Relaxed structures: In2Ge2O7

Films of In2Ge2O7 with (110) faces were cut to different thicknesses. Each has the bulk's composition, and bare surfaces. The in-plane lattice was held at the bulk's, and all atoms relaxed.

In2Ge2O7 (C2/m), relaxed in PBEsol (GPAW):
{"group": "C2/m", "cell": {"a": 6.623, "b": 8.906, "c": 4.983, "beta": 101.81}, "sites": [["Ge", "4i", 0.2403, 0, 0.4044], ["In", "4g", 0, 0.3069, 0], ["O", "2c", 0, 0, 0.5], ["O", "4i", 0.0825, 0.5, 0.273], ["O", "8j", 0.241, 0.1681, 0.2112]]}

The (110) surface of In2Ge2O7 (C2/m), 5.2 Å film, relaxed in PBEsol (GPAW):
11
Lattice="4.9833 0.0102 0 -0.6887 5.506 0 0 0 17.333" pbc="T T F"
O 0.818 1.974 6.443
O 2.799 4.408 6.467
In 4.457 0.586 7.192
Ge 1.918 3.093 7.301
O 3.097 1.963 8.074
O 1.1 3.86 8.666
O 4.774 0.261 9.259
Ge 0.282 4.627 10.032
In 3.414 1.638 10.141
O 2.07 0.239 10.89
O 4.384 3.322 10.866

The (110) surface of In2Ge2O7 (C2/m), 10.5 Å film, relaxed in PBEsol (GPAW):
22
Lattice="4.9833 0.0102 0 -0.6887 5.506 0 0 0 22.5818" pbc="T T F"
O 0.877 1.856 6.387
O 2.686 4.409 6.675
In 4.415 0.618 7.215
Ge 1.844 3 7.375
O 3.035 1.925 8.22
O 0.616 3.541 8.55
O 0.092 0.483 9.197
Ge 0.344 4.649 9.895
In 3.613 1.683 10.284
O 1.8 5.322 10.632
O 4.373 3.597 10.962
O 2.106 2.481 11.62
O 4.679 0.757 11.949
In 2.866 4.395 12.297
Ge 1.152 1.419 12.687
O 2.093 0.079 13.385
O 0.88 2.528 14.032
O 3.444 4.154 14.362
Ge -0.348 3.068 15.207
In 2.065 5.46 15.367
O 3.793 1.669 15.907
O 0.619 4.212 16.195

The (110) surface of In2Ge2O7 (C2/m), 15.7 Å film, relaxed in PBEsol (GPAW):
33
Lattice="4.9833 0.0102 0 -0.6887 5.506 0 0 0 27.8307" pbc="T T F"
O 0.873 1.906 6.371
O 2.683 4.427 6.643
In 4.418 0.638 7.162
Ge 1.856 3.024 7.374
O 3.055 1.934 8.193
O 0.708 3.523 8.635
O 0.084 0.451 9.129
Ge 0.325 4.67 9.927
In 3.633 1.666 10.258
O 1.773 5.352 10.7
O 4.372 3.548 10.939
O 4.846 0.592 11.744
O 2.186 2.451 11.738
In 2.911 4.395 12.307
Ge 1.196 1.3 12.661
O 2.188 0.083 13.497
O 0.396 2.208 13.915
O 3.588 4.344 14.334
Ge 4.58 3.127 15.17
In 2.865 0.032 15.523
O 3.59 1.976 16.093
O 0.93 3.835 16.086
O 1.404 0.879 16.891
O 3.314 4.581 17.13
In 2.143 2.761 17.573
Ge -0.22 5.253 17.904
O 0.709 3.966 18.702
O 0.085 0.894 19.196
O 2.721 2.493 19.638
Ge 3.921 1.403 20.457
In 1.358 3.789 20.669
O 2.404 5.506 21.187
O -0.08 2.511 21.46
